Relaxed structures: Kr

Hydrostatic pressure was applied to Kr. The atoms and the lattice relaxed at each pressure.

Kr (Im-3m), relaxed in r2SCAN+rVV10 (our DFT code):
{"group": "Im-3m", "cell": {"a": 4.461}, "sites": [["Kr", "2a", 0, 0, 0]]}

Kr (Im-3m), at 1 GPa, relaxed in HSE06+D3 (VASP):
{"group": "Im-3m", "cell": {"a": 4.405}, "sites": [["Kr", "2a", 0, 0, 0]]}

Kr (Im-3m), at 1 GPa, relaxed in rVV10 (Quantum ESPRESSO):
{"group": "Im-3m", "cell": {"a": 4.229}, "sites": [["Kr", "2a", 0, 0, 0]]}

Kr (Im-3m), at 1 GPa, relaxed in r2SCAN+D3(BJ) (our DFT code):
{"group": "Im-3m", "cell": {"a": 4.295}, "sites": [["Kr", "2a", 0, 0, 0]]}

Kr (Im-3m), at 1 GPa, relaxed in LDA (ABINIT):
{"group": "Im-3m", "cell": {"a": 4.109}, "sites": [["Kr", "2a", 0, 0, 0]]}

Kr (Im-3m), at 1 GPa, relaxed in r2SCAN+rVV10 (our DFT code):
{"group": "Im-3m", "cell": {"a": 4.247}, "sites": [["Kr", "2a", 0, 0, 0]]}

Kr (Im-3m), at 2 GPa, relaxed in HSE06+D3 (VASP):
{"group": "Im-3m", "cell": {"a": 4.25}, "sites": [["Kr", "2a", 0, 0, 0]]}

Kr (Im-3m), at 2 GPa, relaxed in rVV10 (Quantum ESPRESSO):
{"group": "Im-3m", "cell": {"a": 4.129}, "sites": [["Kr", "2a", 0, 0, 0]]}

Kr (Im-3m), at 2 GPa, relaxed in r2SCAN+D3(BJ) (our DFT code):
{"group": "Im-3m", "cell": {"a": 4.172}, "sites": [["Kr", "2a", 0, 0, 0]]}

Kr (Im-3m), at 2 GPa, relaxed in LDA (ABINIT):
{"group": "Im-3m", "cell": {"a": 4.02}, "sites": [["Kr", "2a", 0, 0, 0]]}

Kr (Im-3m), at 2 GPa, relaxed in r2SCAN+rVV10 (our DFT code):
{"group": "Im-3m", "cell": {"a": 4.139}, "sites": [["Kr", "2a", 0, 0, 0]]}

Kr (Im-3m), at 3 GPa, relaxed in HSE06+D3 (VASP):
{"group": "Im-3m", "cell": {"a": 4.15}, "sites": [["Kr", "2a", 0, 0, 0]]}

Kr (Im-3m), at 3 GPa, relaxed in rVV10 (Quantum ESPRESSO):
{"group": "Im-3m", "cell": {"a": 4.059}, "sites": [["Kr", "2a", 0, 0, 0]]}

Kr (Im-3m), at 3 GPa, relaxed in r2SCAN+D3(BJ) (our DFT code):
{"group": "Im-3m", "cell": {"a": 4.089}, "sites": [["Kr", "2a", 0, 0, 0]]}

Kr (Im-3m), at 3 GPa, relaxed in LDA (ABINIT):
{"group": "Im-3m", "cell": {"a": 3.956}, "sites": [["Kr", "2a", 0, 0, 0]]}

Kr (Im-3m), at 3 GPa, relaxed in r2SCAN+rVV10 (our DFT code):
{"group": "Im-3m", "cell": {"a": 4.063}, "sites": [["Kr", "2a", 0, 0, 0]]}

Kr (Im-3m), at 4 GPa, relaxed in HSE06+D3 (VASP):
{"group": "Im-3m", "cell": {"a": 4.076}, "sites": [["Kr", "2a", 0, 0, 0]]}

Kr (Im-3m), at 4 GPa, relaxed in rVV10 (Quantum ESPRESSO):
{"group": "Im-3m", "cell": {"a": 4.003}, "sites": [["Kr", "2a", 0, 0, 0]]}

Kr (Im-3m), at 4 GPa, relaxed in r2SCAN+D3(BJ) (our DFT code):
{"group": "Im-3m", "cell": {"a": 4.026}, "sites": [["Kr", "2a", 0, 0, 0]]}

Kr (Im-3m), at 4 GPa, relaxed in LDA (ABINIT):
{"group": "Im-3m", "cell": {"a": 3.905}, "sites": [["Kr", "2a", 0, 0, 0]]}

Kr (Im-3m), at 4 GPa, relaxed in r2SCAN+rVV10 (our DFT code):
{"group": "Im-3m", "cell": {"a": 4.004}, "sites": [["Kr", "2a", 0, 0, 0]]}
